Relaxed structures: Na2Bi2SO3

Hydrostatic pressure was applied to Na2Bi2SO3. The atoms and the lattice relaxed at each pressure.

Na2Bi2SO3 (Imm2), unstable to distortion according to a learned potential, relaxed in PBE (GPAW):
{"group": "Imm2", "cell": {"a": 4.724, "b": 4.787, "c": 14.612}, "sites": [["Bi", "2a", 0, 0, 0.5408], ["Bi", "2b", 0, 0.5, 0.2274], ["Na", "2a", 0, 0, 0.0539], ["Na", "2b", 0, 0.5, 0.7435], ["O", "2a", 0, 0, 0.2159], ["O", "2a", 0, 0, 0.6949], ["O", "2b", 0, 0.5, 0.0748], ["S", "2b", 0, 0.5, 0.4488]]}

Na2Bi2SO3 (Imm2), at 1 GPa, relaxed in PBE (GPAW) (doubtful):
{"group": "Imm2", "cell": {"a": 4.7, "b": 4.772, "c": 14.326}, "sites": [["Bi", "2a", 0, 0, 0.5393], ["Bi", "2b", 0, 0.5, 0.229], ["Na", "2a", 0, 0, 0.053], ["Na", "2b", 0, 0.5, 0.747], ["O", "2a", 0, 0, 0.2175], ["O", "2a", 0, 0, 0.6961], ["O", "2b", 0, 0.5, 0.0721], ["S", "2b", 0, 0.5, 0.4459]]}

Na2Bi2SO3 (Imm2), at 2 GPa, relaxed in PBE (GPAW) (doubtful):
{"group": "Imm2", "cell": {"a": 4.681, "b": 4.756, "c": 14.116}, "sites": [["Bi", "2a", 0, 0, 0.5382], ["Bi", "2b", 0, 0.5, 0.2299], ["Na", "2a", 0, 0, 0.0523], ["Na", "2b", 0, 0.5, 0.7501], ["O", "2a", 0, 0, 0.2185], ["O", "2a", 0, 0, 0.6972], ["O", "2b", 0, 0.5, 0.0698], ["S", "2b", 0, 0.5, 0.444]]}

Na2Bi2SO3 (Imm2), at 4 GPa, relaxed in PBE (GPAW) (doubtful):
{"group": "Imm2", "cell": {"a": 4.649, "b": 4.732, "c": 13.784}, "sites": [["Bi", "2a", 0, 0, 0.5364], ["Bi", "2b", 0, 0.5, 0.2311], ["Na", "2a", 0, 0, 0.0511], ["Na", "2b", 0, 0.5, 0.7545], ["O", "2a", 0, 0, 0.2203], ["O", "2a", 0, 0, 0.6989], ["O", "2b", 0, 0.5, 0.0657], ["S", "2b", 0, 0.5, 0.4421]]}
